Relaxed structures: CaYAu2Ga4

In CaYAu2Ga4, one Ca atom in 4 was replaced by Mg, Ti or Zr. All runs used one cell of 32 atoms, in which the atoms and the lattice relaxed.

CaYAu2Ga4 (Amm2), relaxed in HSE06:
{"group": "Amm2", "cell": {"a": 6.681, "b": 4.503, "c": 10.3}, "sites": [["Au", "2a", 0, 0, 0.706], ["Au", "2b", 0.5, 0, 0.1097], ["Ca", "2a", 0, 0, 0.9979], ["Ga", "4c", 0.1979, 0, 0.2847], ["Ga", "4c", 0.3037, 0, 0.5322], ["Y", "2b", 0.5, 0, 0.8171]]}

Mg substituting for Ca in CaYAu2Ga4 (Amm2), 1 in 4, relaxed in r2SCAN:
{"group": "Cmm2", "cell": {"a": 8.914, "b": 13.339, "c": 10.236}, "sites": [["Au", "2a", 0, 0, 0.2799], ["Au", "2b", 0, 0.5, 0.2945], ["Au", "4c", 0.25, 0.25, 0.3907], ["Au", "4d", 0.2403, 0, 0.8017], ["Au", "4e", 0, 0.2551, 0.8881], ["Ca", "2b", 0, 0.5, 0.0004], ["Ca", "4d", 0.2477, 0, 0.5039], ["Ga", "4e", 0, 0.0998, 0.7144], ["Ga", "4e", 0, 0.1513, 0.465], ["Ga", "4e", 0, 0.3484, 0.4683], ["Ga", "4e", 0, 0.4038, 0.7136], ["Ga", "8f", 0.2422, 0.1514, 0.9707], ["Ga", "8f", 0.2483, 0.4007, 0.2156], ["Mg", "2a", 0, 0, 0.0056], ["Y", "4c", 0.25, 0.25, 0.6828], ["Y", "4e", 0, 0.2485, 0.1796]]}

Mg substituting for Ca in CaYAu2Ga4 (Amm2), 1 in 4, relaxed in PBEsol:
{"group": "Cmm2", "cell": {"a": 8.857, "b": 13.244, "c": 10.166}, "sites": [["Au", "2a", 0, 0, 0.28], ["Au", "2b", 0, 0.5, 0.2942], ["Au", "4c", 0.25, 0.25, 0.3912], ["Au", "4d", 0.2422, 0, 0.8], ["Au", "4e", 0, 0.254, 0.8886], ["Ca", "2b", 0, 0.5, 0.001], ["Ca", "4d", 0.248, 0, 0.5038], ["Ga", "4e", 0, 0.1002, 0.7149], ["Ga", "4e", 0, 0.1504, 0.4648], ["Ga", "4e", 0, 0.3487, 0.4681], ["Ga", "4e", 0, 0.4029, 0.7146], ["Ga", "8f", 0.2433, 0.151, 0.9702], ["Ga", "8f", 0.2481, 0.4, 0.2162], ["Mg", "2a", 0, 0, 0.005], ["Y", "4c", 0.25, 0.25, 0.6823], ["Y", "4e", 0, 0.2486, 0.1795]]}

Mg substituting for Ca in CaYAu2Ga4 (Amm2), 1 in 4, relaxed in HSE06:
{"group": "Cmm2", "cell": {"a": 8.933, "b": 13.405, "c": 10.251}, "sites": [["Au", "2a", 0, 0, 0.2804], ["Au", "2b", 0, 0.5, 0.2943], ["Au", "4c", 0.25, 0.25, 0.3903], ["Au", "4d", 0.2416, 0, 0.8011], ["Au", "4e", 0, 0.2545, 0.8877], ["Ca", "2b", 0, 0.5, 0.0015], ["Ca", "4d", 0.2479, 0, 0.5046], ["Ga", "4e", 0, 0.0998, 0.7163], ["Ga", "4e", 0, 0.1512, 0.4642], ["Ga", "4e", 0, 0.3484, 0.4671], ["Ga", "4e", 0, 0.4033, 0.715], ["Ga", "8f", 0.2426, 0.1514, 0.9696], ["Ga", "8f", 0.2486, 0.4004, 0.2166], ["Mg", "2a", 0, 0, 0.0066], ["Y", "4c", 0.25, 0.25, 0.6819], ["Y", "4e", 0, 0.2489, 0.1789]]}

Ti substituting for Ca in CaYAu2Ga4 (Amm2), 1 in 4, relaxed in r2SCAN:
{"group": "Cmm2", "cell": {"a": 8.894, "b": 13.229, "c": 10.25}, "sites": [["Au", "2a", 0, 0, 0.2806], ["Au", "2b", 0, 0.5, 0.2959], ["Au", "4c", 0.25, 0.25, 0.3906], ["Au", "4d", 0.2436, 0, 0.7986], ["Au", "4e", 0, 0.2555, 0.8885], ["Ca", "2b", 0, 0.5, 0.0022], ["Ca", "4d", 0.2497, 0, 0.5027], ["Ga", "4e", 0, 0.0998, 0.7154], ["Ga", "4e", 0, 0.1505, 0.4645], ["Ga", "4e", 0, 0.3481, 0.4691], ["Ga", "4e", 0, 0.4031, 0.7143], ["Ga", "8f", 0.2351, 0.1481, 0.9733], ["Ga", "8f", 0.2488, 0.4015, 0.2137], ["Ti", "2a", 0, 0, 0.0024], ["Y", "4c", 0.25, 0.25, 0.6835], ["Y", "4e", 0, 0.2496, 0.1793]]}

Ti substituting for Ca in CaYAu2Ga4 (Amm2), 1 in 4, relaxed in PBEsol:
{"group": "Cmm2", "cell": {"a": 8.841, "b": 13.122, "c": 10.176}, "sites": [["Au", "2a", 0, 0, 0.28], ["Au", "2b", 0, 0.5, 0.2949], ["Au", "4c", 0.25, 0.25, 0.3912], ["Au", "4d", 0.2446, 0, 0.7976], ["Au", "4e", 0, 0.2553, 0.8896], ["Ca", "2b", 0, 0.5, 0.0023], ["Ca", "4d", 0.2499, 0.5, 0.5027], ["Ga", "4e", 0, 0.1004, 0.7165], ["Ga", "4e", 0, 0.1493, 0.4647], ["Ga", "4e", 0, 0.3484, 0.4687], ["Ga", "4e", 0, 0.4024, 0.7145], ["Ga", "8f", 0.2361, 0.148, 0.9728], ["Ga", "8f", 0.2486, 0.4008, 0.2143], ["Ti", "2a", 0, 0, 0.9999], ["Y", "4c", 0.25, 0.25, 0.6833], ["Y", "4e", 0, 0.249, 0.1793]]}

Ti substituting for Ca in CaYAu2Ga4 (Amm2), 1 in 4, relaxed in HSE06:
{"group": "Cmm2", "cell": {"a": 8.905, "b": 13.283, "c": 10.267}, "sites": [["Au", "2a", 0, 0, 0.2795], ["Au", "2b", 0, 0.5, 0.296], ["Au", "4c", 0.25, 0.25, 0.3904], ["Au", "4d", 0.2442, 0, 0.7977], ["Au", "4e", 0, 0.2553, 0.8887], ["Ca", "2b", 0, 0.5, 0.0032], ["Ca", "4d", 0.2499, 0, 0.5032], ["Ga", "4e", 0, 0.1001, 0.7167], ["Ga", "4e", 0, 0.1502, 0.4629], ["Ga", "4e", 0, 0.3481, 0.4683], ["Ga", "4e", 0, 0.4027, 0.7156], ["Ga", "8f", 0.2345, 0.1475, 0.9725], ["Ga", "8f", 0.2491, 0.4012, 0.215], ["Ti", "2a", 0, 0, 0.0022], ["Y", "4c", 0.25, 0.25, 0.6827], ["Y", "4e", 0, 0.2504, 0.1791]]}

Zr substituting for Ca in CaYAu2Ga4 (Amm2), 1 in 4, relaxed in r2SCAN:
{"group": "Cmm2", "cell": {"a": 8.932, "b": 13.228, "c": 10.259}, "sites": [["Au", "2a", 0, 0, 0.2874], ["Au", "2b", 0, 0.5, 0.2959], ["Au", "4c", 0.25, 0.25, 0.3902], ["Au", "4d", 0.2475, 0, 0.7965], ["Au", "4e", 0, 0.2521, 0.8889], ["Ca", "2b", 0, 0.5, 0.0029], ["Ca", "4d", 0.2491, 0.5, 0.502], ["Ga", "4e", 0, 0.0995, 0.7142], ["Ga", "4e", 0, 0.1506, 0.4662], ["Ga", "4e", 0, 0.348, 0.4693], ["Ga", "4e", 0, 0.4019, 0.7147], ["Ga", "8f", 0.2415, 0.1496, 0.9728], ["Ga", "8f", 0.2494, 0.4016, 0.2129], ["Y", "4c", 0.25, 0.25, 0.6831], ["Y", "4e", 0, 0.2502, 0.1807], ["Zr", "2a", 0, 0, 0.0008]]}

Zr substituting for Ca in CaYAu2Ga4 (Amm2), 1 in 4, relaxed in PBEsol:
{"group": "Cmm2", "cell": {"a": 8.875, "b": 13.124, "c": 10.186}, "sites": [["Au", "2a", 0, 0, 0.2862], ["Au", "2b", 0, 0.5, 0.2949], ["Au", "4c", 0.25, 0.25, 0.3908], ["Au", "4d", 0.2478, 0, 0.7956], ["Au", "4e", 0, 0.2519, 0.89], ["Ca", "2b", 0, 0.5, 0.0028], ["Ca", "4d", 0.249, 0.5, 0.502], ["Ga", "4e", 0, 0.1001, 0.715], ["Ga", "4e", 0, 0.1498, 0.4661], ["Ga", "4e", 0, 0.3485, 0.4689], ["Ga", "4e", 0, 0.4013, 0.7151], ["Ga", "8f", 0.2422, 0.1493, 0.9722], ["Ga", "8f", 0.2491, 0.4009, 0.2136], ["Y", "4c", 0.25, 0.25, 0.683], ["Y", "4e", 0, 0.2496, 0.1807], ["Zr", "2a", 0, 0, 0]]}

Zr substituting for Ca in CaYAu2Ga4 (Amm2), 1 in 4, relaxed in HSE06:
{"group": "Cmm2", "cell": {"a": 8.943, "b": 13.289, "c": 10.271}, "sites": [["Au", "2a", 0, 0, 0.2869], ["Au", "2b", 0, 0.5, 0.2959], ["Au", "4c", 0.25, 0.25, 0.3896], ["Au", "4d", 0.2473, 0, 0.7965], ["Au", "4e", 0, 0.2519, 0.8891], ["Ca", "2b", 0, 0.5, 0.0039], ["Ca", "4d", 0.2489, 0.5, 0.5026], ["Ga", "4e", 0, 0.0997, 0.7157], ["Ga", "4e", 0, 0.1505, 0.4649], ["Ga", "4e", 0, 0.348, 0.4684], ["Ga", "4e", 0, 0.4017, 0.7161], ["Ga", "8f", 0.2416, 0.1495, 0.9718], ["Ga", "8f", 0.2497, 0.4013, 0.2138], ["Y", "4c", 0.25, 0.25, 0.6824], ["Y", "4e", 0, 0.2503, 0.1802], ["Zr", "2a", 0, 0, 0.0013]]}
